Relaxed structures: Ti2N

One point defect at a time was put into Ti2N: N vacancy; Ti vacancy; H interstitial. The perfect cell has 24 atoms. Its lattice was held, and the atoms relaxed.

A neutral H interstitial in Ti2N (P42/mnm), 24-atom cell, relaxed in PBE (Quantum ESPRESSO):
{"group": "I-4", "cell": {"a": 7.006, "c": 12.136}, "sites": [["H", "2a", 0, 0, 0], ["N", "8g", 0.2489, 0.2496, 0.5628], ["N", "8g", 0.2497, 0.2498, 0.8126], ["Ti", "8g", 0.0465, 0.7482, 0.0631], ["Ti", "8g", 0.0468, 0.7502, 0.3125], ["Ti", "8g", 0.047, 0.7495, 0.5622], ["Ti", "8g", 0.0475, 0.7473, 0.8115]]}
